Relaxed structures: Sr2CaLaNi8

Hydrostatic pressure was applied to Sr2CaLaNi8. The atoms and the lattice relaxed at each pressure.

Sr2CaLaNi8 (R3m), at 4 GPa, relaxed in r2SCAN (VASP):
{"group": "R3m", "cell": {"a": 5.081, "c": 24.926}, "sites": [["Ca", "3a", 0, 0, 0.123], ["La", "3a", 0, 0, 0.6212], ["Ni", "3a", 0, 0, 0.3099], ["Ni", "3a", 0, 0, 0.8088], ["Ni", "9b", 0.1669, 0.3338, 0.8926], ["Ni", "9b", 0.1676, 0.3351, 0.3934], ["Sr", "3a", 0, 0, 0.4947], ["Sr", "3a", 0, 0, 0.9996]]}

Sr2CaLaNi8 (R3m), at 4 GPa, relaxed in PBEsol (VASP):
{"group": "R3m", "cell": {"a": 5.038, "c": 24.707}, "sites": [["Ca", "3a", 0, 0, 0.8771], ["La", "3a", 0, 0, 0.3787], ["Ni", "3a", 0, 0, 0.1911], ["Ni", "3a", 0, 0, 0.6902], ["Ni", "9b", 0.0002, 0.5001, 0.4406], ["Ni", "9b", 0.0017, 0.5008, 0.9401], ["Sr", "3a", 0, 0, 0.0006], ["Sr", "3a", 0, 0, 0.5052]]}

Sr2CaLaNi8 (R3m), at 8 GPa, relaxed in r2SCAN (VASP):
{"group": "R3m", "cell": {"a": 5.025, "c": 24.648}, "sites": [["Ca", "3a", 0, 0, 0.8771], ["La", "3a", 0, 0, 0.3787], ["Ni", "3a", 0, 0, 0.1911], ["Ni", "3a", 0, 0, 0.6901], ["Ni", "9b", 0.0005, 0.5002, 0.4408], ["Ni", "9b", 0.0014, 0.5007, 0.9399], ["Sr", "3a", 0, 0, 0.0004], ["Sr", "3a", 0, 0, 0.5053]]}

Sr2CaLaNi8 (R3m), at 8 GPa, relaxed in PBEsol (VASP):
{"group": "R3m", "cell": {"a": 4.984, "c": 24.442}, "sites": [["Ca", "3a", 0, 0, 0.1228], ["La", "3a", 0, 0, 0.6214], ["Ni", "3a", 0, 0, 0.3098], ["Ni", "3a", 0, 0, 0.809], ["Ni", "9b", 0.1668, 0.3336, 0.8926], ["Ni", "9b", 0.1673, 0.3347, 0.3933], ["Sr", "3a", 0, 0, 0.4949], ["Sr", "3a", 0, 0, 0.9994]]}

Sr2CaLaNi8 (R3m), at 12 GPa, relaxed in r2SCAN (VASP):
{"group": "R3m", "cell": {"a": 4.975, "c": 24.405}, "sites": [["Ca", "3a", 0, 0, 0.8771], ["La", "3a", 0, 0, 0.3787], ["Ni", "3a", 0, 0, 0.1911], ["Ni", "3a", 0, 0, 0.6901], ["Ni", "9b", 0.0005, 0.5002, 0.4409], ["Ni", "9b", 0.0012, 0.5006, 0.9398], ["Sr", "3a", 0, 0, 0.0005], ["Sr", "3a", 0, 0, 0.5052]]}

Sr2CaLaNi8 (R3m), at 12 GPa, relaxed in PBEsol (VASP):
{"group": "R3m", "cell": {"a": 4.936, "c": 24.209}, "sites": [["Ca", "3a", 0, 0, 0.8772], ["La", "3a", 0, 0, 0.3786], ["Ni", "3a", 0, 0, 0.191], ["Ni", "3a", 0, 0, 0.6902], ["Ni", "9b", 0.0003, 0.5001, 0.4408], ["Ni", "9b", 0.0011, 0.5006, 0.9399], ["Sr", "3a", 0, 0, 0.0006], ["Sr", "3a", 0, 0, 0.5051]]}
